Relaxed structures: PdAu9Ag2

In PdAu9Ag2, one Au atom in 36 (site 3 of 4) was replaced by Zn, Ga or Pt. All runs used one cell of 48 atoms, in which the atoms and the lattice relaxed.

Zn substituting for Au (site 3 of 4) in PdAu9Ag2 (P4/mmm), 1 in 36, relaxed in r2SCAN:
{"group": "I4mm", "cell": {"a": 8.207, "c": 24.461}, "sites": [["Ag", "8c", 0.2493, 0.2493, 0.9156], ["Ag", "8c", 0.2493, 0.2493, 0.0839], ["Au", "2a", 0, 0, 0.0843], ["Au", "2a", 0, 0, 0.2503], ["Au", "2a", 0, 0, 0.4159], ["Au", "2a", 0, 0, 0.584], ["Au", "2a", 0, 0, 0.7498], ["Au", "4b", 0, 0.5, 0.0838], ["Au", "4b", 0, 0.5, 0.2505], ["Au", "4b", 0, 0.5, 0.4158], ["Au", "8d", 0, 0.2462, 0.8335], ["Au", "8d", 0, 0.2463, 0.9981], ["Au", "8d", 0, 0.25, 0.1685], ["Au", "8d", 0, 0.2504, 0.6681], ["Au", "8d", 0, 0.2507, 0.3318], ["Au", "8d", 0, 0.2507, 0.5], ["Pd", "8c", 0.2493, 0.2493, 0.7505], ["Zn", "2a", 0, 0, 0.9158]]}

Zn substituting for Au (site 3 of 4) in PdAu9Ag2 (P4/mmm), 1 in 36, relaxed in PBEsol:
{"group": "I4mm", "cell": {"a": 8.104, "c": 24.319}, "sites": [["Ag", "8c", 0.2486, 0.2486, 0.4157], ["Ag", "8c", 0.2495, 0.2495, 0.5839], ["Au", "2a", 0, 0, 0.084], ["Au", "2a", 0, 0, 0.2499], ["Au", "2a", 0, 0, 0.5842], ["Au", "2a", 0, 0, 0.7503], ["Au", "2a", 0, 0, 0.9159], ["Au", "4b", 0, 0.5, 0.0838], ["Au", "4b", 0, 0.5, 0.2504], ["Au", "4b", 0, 0.5, 0.4158], ["Au", "8d", 0, 0.2468, 0.3332], ["Au", "8d", 0, 0.247, 0.4986], ["Au", "8d", 0, 0.25, 0.6683], ["Au", "8d", 0, 0.2503, 0.1679], ["Au", "8d", 0, 0.2505, 0.9999], ["Au", "8d", 0, 0.2505, 0.832], ["Pd", "8c", 0.2495, 0.2495, 0.2504], ["Zn", "2a", 0, 0, 0.416]]}

Ga substituting for Au (site 3 of 4) in PdAu9Ag2 (P4/mmm), 1 in 36, relaxed in r2SCAN:
{"group": "I4mm", "cell": {"a": 8.193, "c": 24.595}, "sites": [["Ag", "8c", 0.2495, 0.2495, 0.5841], ["Ag", "8c", 0.2497, 0.2497, 0.9155], ["Au", "2a", 0, 0, 0.0843], ["Au", "2a", 0, 0, 0.2498], ["Au", "2a", 0, 0, 0.5843], ["Au", "2a", 0, 0, 0.7502], ["Au", "2a", 0, 0, 0.9157], ["Au", "4b", 0, 0.5, 0.0841], ["Au", "4b", 0, 0.5, 0.2503], ["Au", "4b", 0, 0.5, 0.4158], ["Au", "8d", 0, 0.2473, 0.333], ["Au", "8d", 0, 0.2478, 0.4985], ["Au", "8d", 0, 0.2499, 0.6685], ["Au", "8d", 0, 0.2503, 0.0001], ["Au", "8d", 0, 0.2504, 0.1682], ["Au", "8d", 0, 0.2505, 0.8316], ["Ga", "2a", 0, 0, 0.4158], ["Pd", "8c", 0.2495, 0.2495, 0.2504]]}

Ga substituting for Au (site 3 of 4) in PdAu9Ag2 (P4/mmm), 1 in 36, relaxed in PBEsol:
{"group": "I4mm", "cell": {"a": 8.105, "c": 24.366}, "sites": [["Ag", "8c", 0.2496, 0.2496, 0.4156], ["Ag", "8c", 0.2496, 0.2496, 0.584], ["Au", "2a", 0, 0, 0.0843], ["Au", "2a", 0, 0, 0.2498], ["Au", "2a", 0, 0, 0.5842], ["Au", "2a", 0, 0, 0.7502], ["Au", "2a", 0, 0, 0.9158], ["Au", "4b", 0, 0.5, 0.0841], ["Au", "4b", 0, 0.5, 0.2503], ["Au", "4b", 0, 0.5, 0.4158], ["Au", "8d", 0, 0.2476, 0.3329], ["Au", "8d", 0, 0.2481, 0.4989], ["Au", "8d", 0, 0.2499, 0.6683], ["Au", "8d", 0, 0.2501, 0], ["Au", "8d", 0, 0.2504, 0.168], ["Au", "8d", 0, 0.2505, 0.8318], ["Ga", "2a", 0, 0, 0.416], ["Pd", "8c", 0.2496, 0.2496, 0.2503]]}

Pt substituting for Au (site 3 of 4) in PdAu9Ag2 (P4/mmm), 1 in 36, relaxed in r2SCAN:
{"group": "I4mm", "cell": {"a": 8.297, "c": 23.964}, "sites": [["Ag", "8c", 0.2492, 0.2492, 0.4156], ["Ag", "8c", 0.2495, 0.2495, 0.5843], ["Au", "2a", 0, 0, 0.084], ["Au", "2a", 0, 0, 0.2496], ["Au", "2a", 0, 0, 0.5846], ["Au", "2a", 0, 0, 0.75], ["Au", "2a", 0, 0, 0.916], ["Au", "4b", 0, 0.5, 0.0831], ["Au", "4b", 0, 0.5, 0.2508], ["Au", "4b", 0, 0.5, 0.416], ["Au", "8d", 0, 0.2476, 0.4991], ["Au", "8d", 0, 0.2481, 0.3326], ["Au", "8d", 0, 0.25, 0.832], ["Au", "8d", 0, 0.2502, 0.9999], ["Au", "8d", 0, 0.2505, 0.1681], ["Au", "8d", 0, 0.2508, 0.6683], ["Pd", "8c", 0.2496, 0.2496, 0.2503], ["Pt", "2a", 0, 0, 0.4157]]}

Pt substituting for Au (site 3 of 4) in PdAu9Ag2 (P4/mmm), 1 in 36, relaxed in PBEsol:
{"group": "I4mm", "cell": {"a": 8.114, "c": 24.272}, "sites": [["Ag", "8c", 0.2492, 0.2492, 0.4156], ["Ag", "8c", 0.2496, 0.2496, 0.5843], ["Au", "2a", 0, 0, 0.0839], ["Au", "2a", 0, 0, 0.2498], ["Au", "2a", 0, 0, 0.5844], ["Au", "2a", 0, 0, 0.7501], ["Au", "2a", 0, 0, 0.916], ["Au", "4b", 0, 0.5, 0.0834], ["Au", "4b", 0, 0.5, 0.2506], ["Au", "4b", 0, 0.5, 0.4159], ["Au", "8d", 0, 0.2481, 0.4992], ["Au", "8d", 0, 0.2484, 0.3326], ["Au", "8d", 0, 0.2501, 0.8321], ["Au", "8d", 0, 0.2503, 0.9998], ["Au", "8d", 0, 0.2503, 0.168], ["Au", "8d", 0, 0.2505, 0.6683], ["Pd", "8c", 0.2497, 0.2497, 0.2503], ["Pt", "2a", 0, 0, 0.4158]]}
